In5P2BiSb2 (R3m)

This crystal was modelled from B5P2AsSb2 (R3m; itself made from BP by substitution) by rearranging the P and As atoms into a pattern of space group R3m, then replacing As by Bi, then replacing B by In.

Method
We optimised the atoms and lattice with plane-wave r2SCAN in VASP, keeping the symmetry. For comparison we relaxed it with PBEsol (VASP) and the machine-learned potential SevenNet-0.

Computing times, on virtual CPUs of a shared Intel Xeon server
Method | k-points | One run
r2SCAN (VASP) | 7×7×7 | 5.2 min on 6 CPUs
PBEsol (VASP) | 7×7×7 | 3 min on 4 CPUs
HSE06 (VASP) | 4×4×4 | 38 min on 16 CPUs
SevenNet-0 | n/a | under 1 s on 1 CPU
One run is the wall time to compute the 10-atom cell from scratch, at fixed geometry with those k-points, plus any analysis of its bands, orbitals and charges, which differs between methods.

The formation energy's elemental references include orthorhombic P.

Structure
Trigonal, R3m (No. 160, hexagonal axes), with a = 4.474 Å, c = 55.104 Å
In 3a (0, 0, 0.0035), 3a (0, 0, 0.4073), 3a (0, 0, 0.8000), 3a (0, 0, 0.1925), 3a (0, 0, 0.5960)
Bi 3a (0, 0, 0.9508)
P 3a (0, 0, 0.7532), 3a (0, 0, 0.1462)
Sb 3a (0, 0, 0.5450), 3a (0, 0, 0.3556)

Stability
At 0 K, SevenNet-0 finds no imaginary vibration in a supercell of 40 atoms.

Properties
Method | Formation energy (eV/atom) | Volume per atom (Å³) | Bulk modulus (GPa)
r2SCAN | −0.193 | 31.84 | n/a
PBEsol | −0.038 | 31.34 | n/a
SevenNet-0 | −0.082 | 32.94 | 37

It has no band gap in r2SCAN.